Relaxed structures: HfZr3O8

In HfZr3O8, one Zr atom in 6 (site 2 of 2) was replaced by Nb or La. All runs used one cell of 24 atoms, in which the atoms and the lattice relaxed.

Nb substituting for Zr (site 2 of 2) in HfZr3O8 (Amm2), 1 in 6, spin-polarized, relaxed in PBEsol (VASP):
{"group": "Imm2", "cell": {"a": 7.148, "b": 7.159, "c": 10.255}, "sites": [["Hf", "2a", 0, 0, 0.9991], ["Hf", "2b", 0, 0.5, 0.9989], ["Nb", "2b", 0, 0.5, 0.5009], ["O", "4c", 0.2324, 0, 0.8542], ["O", "4c", 0.2357, 0, 0.3532], ["O", "4c", 0.2389, 0.5, 0.1042], ["O", "4c", 0.2394, 0.5, 0.6002], ["O", "4d", 0, 0.2316, 0.1466], ["O", "4d", 0, 0.2353, 0.646], ["O", "4d", 0, 0.2588, 0.8973], ["O", "4d", 0, 0.262, 0.3985], ["Zr", "2a", 0, 0, 0.5005], ["Zr", "8e", 0.2496, 0.2489, 0.7501]]}

La substituting for Zr (site 2 of 2) in HfZr3O8 (Amm2), 1 in 6, spin-polarized, relaxed in PBEsol (VASP):
{"group": "Imm2", "cell": {"a": 7.263, "b": 7.313, "c": 10.457}, "sites": [["Hf", "2a", 0, 0, 0.9998], ["Hf", "2b", 0, 0.5, 0.9901], ["La", "2a", 0, 0, 0.5004], ["O", "4c", 0.2137, 0.5, 0.1151], ["O", "4c", 0.2166, 0, 0.8498], ["O", "4c", 0.243, 0.5, 0.596], ["O", "4c", 0.2436, 0.5, 0.8469], ["O", "4d", 0, 0.2128, 0.1502], ["O", "4d", 0, 0.2508, 0.6541], ["O", "4d", 0, 0.2554, 0.9052], ["O", "4d", 0, 0.2802, 0.3841], ["Zr", "2b", 0, 0.5, 0.5046], ["Zr", "8e", 0.2463, 0.254, 0.2505]]}
